Relaxed structures: SnSe

The amount of Cl in SnSe was varied, by putting it in place of one Se atom in cells of 32, 16 and 8 atoms. In each cell the atoms and the lattice relaxed.

Cl substituting for Se in SnSe (Pnma), 6.25% Cl, relaxed in r2SCAN+rVV10:
32
Lattice="0 -8.8525 -0.0233 -8.2306 -4.4263 -0.0116 0 -0.0294 -11.7858" pbc="T T T"
Sn 0 -8.333 -11.578
Sn -6.159 -11.744 -8.99
Sn -6.167 -7.373 -9.029
Sn -2.072 -7.317 -8.978
Sn -2.064 -2.946 -9.018
Se -4.108 -9.909 -8.695
Se -4.123 -5.483 -8.684
Se 0 -5.467 -8.671
Se 0 -1.076 -8.745
Se -6.18 -12.127 -6.27
Se -6.175 -7.687 -6.276
Se -2.05 -7.701 -6.258
Se -2.055 -3.261 -6.264
Sn -4.107 -9.547 -5.964
Sn -4.123 -5.12 -5.952
Sn 0 -0.723 -5.974
Sn 0 -5.124 -5.923
Sn -6.211 -5.984 -3.15
Sn -6.06 -10.234 -3.121
Sn -2.17 -5.808 -3.109
Sn -2.02 -1.558 -3.139
Se -4.166 -7.822 -2.803
Se 0 -3.451 -2.781
Se -4.064 -3.396 -2.791
Cl 0 -7.684 -2.712
Se -6.165 -10.074 -0.391
Se -6.183 -5.612 -0.402
Se -2.066 -5.647 -0.379
Se -2.048 -1.186 -0.391
Sn -4.121 -8.191 -0.025
Sn -4.11 -3.765 -0.013
Sn 0 -3.796 -0.015

Cl substituting for Se in SnSe (Pnma), 6.25% Cl, relaxed in rVV10:
32
Lattice="0 -8.9955 -0.0264 -8.4682 -4.4978 -0.0132 0 -0.0335 -11.9964" pbc="T T T"
Sn 0 -8.489 -11.839
Sn -6.346 -7.439 -9.169
Sn -2.122 -2.941 -9.155
Sn -6.338 -11.898 -9.121
Sn -2.13 -7.4 -9.108
Se -4.225 -10.003 -8.894
Se -4.244 -5.505 -8.881
Se 0 -5.497 -8.862
Se 0 -1.021 -8.916
Se -6.351 -7.744 -6.358
Se -6.361 -12.25 -6.333
Se -2.107 -7.752 -6.32
Se -2.117 -3.247 -6.345
Sn -4.221 -9.654 -6.092
Sn -4.247 -5.156 -6.079
Sn 0 -5.16 -6.054
Sn 0 -0.676 -6.079
Sn -6.243 -10.466 -3.163
Sn -6.384 -6.113 -3.192
Sn -2.225 -5.969 -3.15
Sn -2.084 -1.615 -3.179
Se -4.288 -8.017 -2.884
Se 0 -3.56 -2.864
Se -4.18 -3.519 -2.871
Cl 0 -7.915 -2.811
Se -6.343 -10.318 -0.383
Se -6.368 -5.766 -0.385
Se -2.126 -5.82 -0.369
Se -2.101 -1.268 -0.371
Sn -4.233 -8.376 -0.043
Sn -4.235 -3.878 -0.03
Sn 0 -3.91 -0.043

Cl substituting for Se in SnSe (Pnma), 12.5% Cl, relaxed in r2SCAN+rVV10:
16
Lattice="4.0818 4.4971 0.0248 -4.0818 4.4971 0.0248 0 0.0636 11.7445" pbc="T T T"
Sn 0 0.439 0.281
Sn -2.045 6.129 2.828
Sn 2.045 6.129 2.828
Se 0 3.502 3.126
Se 0 7.983 3.06
Se -2.035 5.755 5.562
Se 2.035 5.755 5.562
Sn 0 3.884 5.868
Sn 0 8.362 5.889
Sn -2.164 3.066 8.623
Sn 2.164 3.066 8.623
Cl 0 1.067 8.972
Se 0 5.62 9.003
Se -2.032 3.296 11.369
Se 2.032 3.296 11.369
Sn 0 5.17 11.759

Cl substituting for Se in SnSe (Pnma), 12.5% Cl, relaxed in rVV10:
16
Lattice="4.2131 4.5003 0.0263 -4.2131 4.5003 0.0263 0 0.0657 12.0474" pbc="T T T"
Sn 0 0.454 0.209
Sn -2.108 6.151 2.934
Sn 2.108 6.151 2.934
Se 0 8.068 3.146
Se 0 3.568 3.194
Se -2.098 5.828 5.738
Se 2.098 5.828 5.738
Sn 0 3.905 6.005
Sn 0 8.397 6.019
Sn -2.223 3.032 8.862
Sn 2.223 3.032 8.862
Cl 0 1.007 9.18
Se 0 5.552 9.222
Se -2.101 3.233 11.669
Se 2.101 3.233 11.669
Sn 0 5.153 12.054

Cl substituting for Se in SnSe (Pnma), 25% Cl, relaxed in r2SCAN+rVV10:
8
Lattice="3.9444 0 0 0 4.6501 0.0968 0 0.2525 11.7335" pbc="T T T"
Sn 0 0.371 0.308
Sn 1.972 1.746 2.844
Se 0 3.671 3.059
Se 1.972 1.355 5.555
Sn 0 4.046 5.943
Sn 1.972 3.555 8.63
Cl 0 1.319 8.94
Se 1.972 3.534 11.355

Cl substituting for Se in SnSe (Pnma), 25% Cl, relaxed in rVV10:
8
Lattice="4.0961 0 0 0 4.6228 0.0511 0 0.1297 12.0211" pbc="T T T"
Sn 0 0.376 0.237
Sn 2.048 1.744 2.918
Se 0 3.713 3.119
Se 2.048 1.424 5.718
Sn 0 4.056 6.035
Sn 2.048 3.302 8.806
Cl 0 1.074 9.152
Se 2.048 3.313 11.599
